Relaxed structures: NiAg4Al5

In NiAg4Al5, every Ag atom was replaced by Cu, Ru or Pt. Each began in the structure of NiAg4Al5, and the atoms and the lattice relaxed within its symmetry.

NiCu4Al5 (P3m1), relaxed in PBEsol (VASP):
{"group": "P3m1", "cell": {"a": 2.729, "c": 20.535}, "sites": [["Al", "1a", 0, 0, 0.354], ["Al", "1a", 0, 0, 0.9447], ["Al", "1c", "2/3", "1/3", 0.2366], ["Al", "1c", "2/3", "1/3", 0.4707], ["Al", "1c", "2/3", "1/3", 0.6535], ["Cu", "1a", 0, 0, 0.1383], ["Cu", "1a", 0, 0, 0.751], ["Cu", "1c", "2/3", "1/3", 0.0419], ["Cu", "1c", "2/3", "1/3", 0.8475], ["Ni", "1a", 0, 0, 0.5619]]}

NiRu4Al5 (P3m1), relaxed in PBEsol (VASP):
{"group": "P3m1", "cell": {"a": 2.774, "c": 20.606}, "sites": [["Al", "1a", 0, 0, 0.3557], ["Al", "1a", 0, 0, 0.9458], ["Al", "1c", "2/3", "1/3", 0.2425], ["Al", "1c", "2/3", "1/3", 0.4677], ["Al", "1c", "2/3", "1/3", 0.6477], ["Ni", "1a", 0, 0, 0.5569], ["Ru", "1a", 0, 0, 0.1452], ["Ru", "1a", 0, 0, 0.7466], ["Ru", "1c", "2/3", "1/3", 0.0457], ["Ru", "1c", "2/3", "1/3", 0.8461]]}

NiPt4Al5 (P3m1), relaxed in r2SCAN (VASP):
{"group": "P3m1", "cell": {"a": 2.87, "c": 20.587}, "sites": [["Al", "1a", 0, 0, 0.3574], ["Al", "1a", 0, 0, 0.946], ["Al", "1c", "2/3", "1/3", 0.2481], ["Al", "1c", "2/3", "1/3", 0.4671], ["Al", "1c", "2/3", "1/3", 0.6428], ["Ni", "1a", 0, 0, 0.5541], ["Pt", "1a", 0, 0, 0.156], ["Pt", "1a", 0, 0, 0.7365], ["Pt", "1c", "2/3", "1/3", 0.038], ["Pt", "1c", "2/3", "1/3", 0.854]]}

NiPt4Al5 (P3m1), relaxed in PBEsol (VASP):
{"group": "P3m1", "cell": {"a": 2.86, "c": 20.595}, "sites": [["Al", "1a", 0, 0, 0.357], ["Al", "1a", 0, 0, 0.9457], ["Al", "1c", "2/3", "1/3", 0.2467], ["Al", "1c", "2/3", "1/3", 0.4681], ["Al", "1c", "2/3", "1/3", 0.6438], ["Ni", "1a", 0, 0, 0.5552], ["Pt", "1a", 0, 0, 0.154], ["Pt", "1a", 0, 0, 0.7379], ["Pt", "1c", "2/3", "1/3", 0.0383], ["Pt", "1c", "2/3", "1/3", 0.8533]]}

NiPt4Al5 (P3m1), held on the lattice of NiAg4Al5, relaxed in r2SCAN (VASP):
{"group": "P3m1", "cell": {"a": 2.88, "c": 21.748}, "sites": [["Al", "1a", 0, 0, 0.3562], ["Al", "1a", 0, 0, 0.9449], ["Al", "1c", "2/3", "1/3", 0.2433], ["Al", "1c", "2/3", "1/3", 0.4718], ["Al", "1c", "2/3", "1/3", 0.6457], ["Ni", "1a", 0, 0, 0.5583], ["Pt", "1a", 0, 0, 0.1533], ["Pt", "1a", 0, 0, 0.7367], ["Pt", "1c", "2/3", "1/3", 0.0338], ["Pt", "1c", "2/3", "1/3", 0.856]]}

NiPt4Al5 (P3m1), held on the lattice of NiAg4Al5, relaxed in PBEsol (VASP):
{"group": "P3m1", "cell": {"a": 2.878, "c": 21.584}, "sites": [["Al", "1a", 0, 0, 0.3557], ["Al", "1a", 0, 0, 0.9442], ["Al", "1c", "2/3", "1/3", 0.24], ["Al", "1c", "2/3", "1/3", 0.4738], ["Al", "1c", "2/3", "1/3", 0.6481], ["Ni", "1a", 0, 0, 0.5608], ["Pt", "1a", 0, 0, 0.149], ["Pt", "1a", 0, 0, 0.7397], ["Pt", "1c", "2/3", "1/3", 0.034], ["Pt", "1c", "2/3", "1/3", 0.8544]]}
